Magnetic moments of Ca2GdIn2P4 (Pnnm)

The starting structure is that of Ca3In2As4 (Pnnm), with the Ca on one of its sites replaced by Gd, and As replaced by P.

Method
VASP relaxed the atoms and the lattice in PBE+U, with PBE PAW potentials (P, Ca_pv, In_d, Gd), a 520 eV cutoff, Gaussian smearing of 0.1 eV, U = 6 eV on Gd f and 4×2×6 k-points along the computed cell's own vectors. The spins are collinear and spin–orbit coupling is left out, so no moment has an orbital part. An atom's moment is the part within a sphere round it, so the atoms' moments needn't add up to the cell's. In a test, a search of spin orders like the one below ended with antiparallel spins for three in four known antiferromagnets, and with parallel ones for seven in eight ferromagnets.

Computing times, on virtual CPUs of a shared server
Method | k-points | Work | Runs | Total CPU time
PBE+U (VASP) | 4×2×6 | 1 cell of 18 atoms, relaxed | 5 | 11 h
A total includes any relaxation, mostly from another method's geometry, and further runs for band edges, spin states, other properties or references, whose cells and meshes can differ.

The PBE+U formation energy is against the pure elements, each relaxed by the same method, and has no fitted corrections. In a test on known compounds, such values lay typically 0.05 eV per atom from measured enthalpies, and over 0.18 in one case of ten. It doesn't show whether the crystal is stable against other compounds.

Structure
The crystal is orthorhombic, Pnnm (No. 58), with a = 6.456 Å, b = 15.893 Å, c = 4.227 Å. These and the sites are of the conventional cell, and the computed one has 18 atoms.

Element | Site | Position | Spin moment in PBE+U (μB)
P | 4g | 0.2580, 0.4286, 0 | −0.01
P | 4g | 0.2111, 0.1703, 0 | 0.00
Ca | 4g | 0.7168, 0.1965, 0 | 0.03
In | 4g | 0.1426, 0.5904, 0 | 0.02
Gd | 2a | 0, 0, 0 | 6.94

Results
Property | Method and value
Net spin moment of the 18-atom cell | PBE+U gives 14.99 μB
Formation energy | PBE+U gives −0.812 eV/atom
Volume | PBE+U gives 24.10 Å³ per atom

In PBE+U the state given has parallel spins, and no gap or one of under 0.1 eV. Its spins started with sizes of 7 μB on Gd. The crystal was first relaxed from a start with parallel spins, and one other pattern of signs was then tried at that geometry. The first state is the one given. The other had antiparallel spins that cancel, and lay 8 meV per atom of Gd above it. So small a difference leaves the true order open. The relaxation kept the symmetry of the atoms and their starting spins. Any distortions of under 0.02 Å were then averaged out.